Relaxed structures: Fe3Cd

In Fe3Cd, every Cd atom was replaced by Ga, In or Sn. Each began in the structure of Fe3Cd, and the atoms and the lattice relaxed within its symmetry.

Fe3Cd (Pm-3n), spin-polarized, unstable to distortion according to a learned potential, relaxed in r2SCAN (VASP):
{"group": "Pm-3n", "cell": {"a": 4.827}, "sites": [["Cd", "2a", 0, 0, 0], ["Fe", "6c", 0, 0.5, 0.25]]}

Fe3Ga (Pm-3n), spin-polarized, relaxed in r2SCAN (VASP):
{"group": "Pm-3n", "cell": {"a": 4.61}, "sites": [["Fe", "6c", 0, 0.5, 0.25], ["Ga", "2a", 0, 0, 0]]}

Fe3In (Pm-3n), spin-polarized, unstable to distortion according to a learned potential, relaxed in r2SCAN (VASP):
{"group": "Pm-3n", "cell": {"a": 4.834}, "sites": [["Fe", "6c", 0, 0.5, 0.25], ["In", "2a", 0, 0, 0]]}

Fe3In (Pm-3n), spin-polarized, unstable to distortion according to a learned potential, relaxed in PBEsol (VASP):
{"group": "Pm-3n", "cell": {"a": 4.744}, "sites": [["Fe", "6c", 0, 0.5, 0.25], ["In", "2a", 0, 0, 0]]}

Fe3In (Pm-3n), held on the lattice of Fe3Cd, spin-polarized, relaxed in r2SCAN (VASP):
{"group": "Pm-3n", "cell": {"a": 4.827}, "sites": [["Fe", "6c", 0, 0.5, 0.25], ["In", "2a", 0, 0, 0]]}

Fe3In (Pm-3n), held on the lattice of Fe3Cd, spin-polarized, relaxed in PBEsol (VASP):
{"group": "Pm-3n", "cell": {"a": 4.725}, "sites": [["Fe", "6c", 0, 0.5, 0.25], ["In", "2a", 0, 0, 0]]}
